Relaxed structures: WMoO5

In WMoO5, every W atom was replaced by V or Hf. Each began in the structure of WMoO5, and the atoms and the lattice relaxed within its symmetry.

HfMoO5 (I4mm), unstable to distortion according to a learned potential, relaxed in PBE (GPAW) (doubtful):
{"group": "I4mm", "cell": {"a": 5.309, "c": 9.682}, "sites": [["Hf", "2a", 0, 0, 0.1967], ["Mo", "2a", 0, 0, 0.8026], ["O", "2a", 0, 0, 0.9895], ["O", "8c", 0.2388, 0.2388, 0.7528]]}
